Relaxed structures: HSnPO3

A uniaxial stress strained a sheet of HSnPO3 in its plane, at right angles to a shortest lattice vector. Positive strain is tensile. The atoms and the rest of the lattice relaxed, so that the only stress is the imposed one.

A sheet of HSnPO3, relaxed in r2SCAN (VASP):
12
Lattice="0.0695 4.6095 0 -6.1811 -0.8735 0 0 0 17.7307" pbc="T T F"
H -3.922 1.898 6.528
O -1.983 3.184 6.743
Sn -0.678 0.089 7.467
P -3.028 2.37 7.492
O -2.419 1.141 8.188
O -3.888 3.174 8.46
O -0.797 3.61 9.27
O -5.509 0.704 9.543
P -6.118 1.933 10.239
Sn -3.768 -0.347 10.264
O -5.073 2.747 10.988
H -0.832 2.335 11.203

A sheet of HSnPO3, relaxed in PBEsol (VASP):
12
Lattice="0.0265 4.6088 0 -6.028 -0.8179 0 0 0 17.7307" pbc="T T F"
H -3.865 1.903 6.47
O -1.883 3.164 6.744
Sn -0.599 0.155 7.544
P -2.986 2.389 7.468
O -2.429 1.154 8.229
O -3.888 3.233 8.387
O -0.874 3.642 9.344
O -5.443 0.746 9.501
Sn -3.613 -0.254 10.187
P -6 1.98 10.263
O -4.897 2.755 10.986
H -0.851 2.311 11.261

A sheet of HSnPO3, +0.75% uniaxial strain in its plane, at right angles to a shortest lattice vector, relaxed in r2SCAN (VASP):
12
Lattice="0.0775 4.6072 0 -6.2263 -0.8838 0 0 0 17.7307" pbc="T T F"
H -3.931 1.89 6.522
O -1.996 3.18 6.749
Sn -0.696 0.084 7.468
P -3.043 2.364 7.492
O -2.434 1.137 8.191
O -3.91 3.166 8.455
O -0.797 3.608 9.275
O -5.547 0.695 9.54
P -6.157 1.923 10.239
Sn -3.809 -0.358 10.262
O -5.109 2.739 10.982
H -0.818 2.332 11.208

A sheet of HSnPO3, +0.75% uniaxial strain in its plane, at right angles to a shortest lattice vector, relaxed in PBEsol (VASP):
12
Lattice="0.0373 4.6073 0 -6.0781 -0.8321 0 0 0 17.7307" pbc="T T F"
H -3.873 1.895 6.461
O -1.896 3.16 6.75
Sn -0.619 0.147 7.547
P -3.002 2.382 7.466
O -2.446 1.149 8.23
O -3.911 3.223 8.379
O -0.872 3.639 9.351
O -5.485 0.733 9.501
Sn -3.658 -0.269 10.183
P -6.041 1.966 10.265
O -4.935 2.744 10.981
H -0.834 2.311 11.269

A sheet of HSnPO3, +1.5% uniaxial strain in its plane, at right angles to a shortest lattice vector, relaxed in r2SCAN (VASP):
12
Lattice="0.0886 4.605 0 -6.2716 -0.8938 0 0 0 17.7307" pbc="T T F"
H -3.939 1.883 6.517
O -2.008 3.178 6.753
Sn -0.712 0.077 7.47
P -3.057 2.359 7.491
O -2.448 1.133 8.193
O -3.931 3.158 8.45
O -0.795 3.605 9.28
O -5.583 0.687 9.538
P -6.193 1.912 10.24
Sn -3.848 -0.37 10.26
O -5.144 2.731 10.978
H -0.803 2.33 11.214

A sheet of HSnPO3, +1.5% uniaxial strain in its plane, at right angles to a shortest lattice vector, relaxed in PBEsol (VASP):
12
Lattice="0.0474 4.6049 0 -6.1221 -0.8406 0 0 0 17.7307" pbc="T T F"
H -3.88 1.889 6.455
O -1.907 3.158 6.754
P -3.016 2.378 7.465
Sn -0.636 0.141 7.55
O -2.46 1.146 8.231
O -3.932 3.216 8.374
O -0.871 3.636 9.357
O -5.521 0.725 9.5
Sn -3.698 -0.28 10.181
P -6.077 1.958 10.266
O -4.968 2.738 10.977
H -0.819 2.31 11.276

A sheet of HSnPO3, +2.25% uniaxial strain in its plane, at right angles to a shortest lattice vector, relaxed in r2SCAN (VASP):
12
Lattice="0.0999 4.6053 0 -6.3197 -0.9094 0 0 0 17.7307" pbc="T T F"
H -3.946 1.877 6.51
O -2.019 3.173 6.759
Sn -0.733 0.068 7.472
P -3.072 2.353 7.49
O -2.463 1.129 8.195
O -3.953 3.15 8.444
O -0.793 3.604 9.286
O -5.623 0.674 9.536
P -6.232 1.898 10.24
Sn -3.893 -0.387 10.259
O -5.179 2.719 10.972
H -0.786 2.331 11.221

A sheet of HSnPO3, +2.25% uniaxial strain in its plane, at right angles to a shortest lattice vector, relaxed in PBEsol (VASP):
12
Lattice="0.0551 4.6012 0 -6.1684 -0.8502 0 0 0 17.7307" pbc="T T F"
H -3.888 1.881 6.448
O -1.921 3.155 6.759
P -3.032 2.372 7.463
Sn -0.655 0.135 7.554
O -2.477 1.141 8.233
O -3.956 3.207 8.367
O -0.872 3.632 9.364
O -5.561 0.716 9.498
Sn -3.739 -0.29 10.176
P -6.116 1.946 10.267
O -5.005 2.73 10.971
H -0.804 2.306 11.283

A sheet of HSnPO3, +2.25% uniaxial strain in its plane, at right angles to a shortest lattice vector, other dimensions held, relaxed in r2SCAN (VASP):
12
Lattice="0.069 4.6097 0 -6.3172 -0.8747 0 0 0 17.7307" pbc="T T F"
H -3.966 1.887 6.523
O -2.043 3.193 6.759
Sn -0.734 0.09 7.476
P -3.089 2.369 7.497
O -2.473 1.147 8.2
O -3.969 3.167 8.453
O -0.81 3.604 9.278
O -5.632 0.709 9.531
P -6.248 1.932 10.233
Sn -3.892 -0.348 10.255
O -5.202 2.756 10.971
H -0.807 2.324 11.208

A sheet of HSnPO3, +2.25% uniaxial strain in its plane, at right angles to a shortest lattice vector, other dimensions held, relaxed in PBEsol (VASP):
12
Lattice="0.0278 4.6093 0 -6.1668 -0.8205 0 0 0 17.7307" pbc="T T F"
H -3.906 1.894 6.457
O -1.943 3.177 6.759
P -3.048 2.389 7.468
Sn -0.656 0.151 7.557
O -2.484 1.159 8.234
O -3.971 3.224 8.373
O -0.887 3.634 9.357
O -5.568 0.749 9.496
Sn -3.74 -0.259 10.173
P -6.131 1.979 10.262
O -5.026 2.766 10.972
H -0.823 2.304 11.273
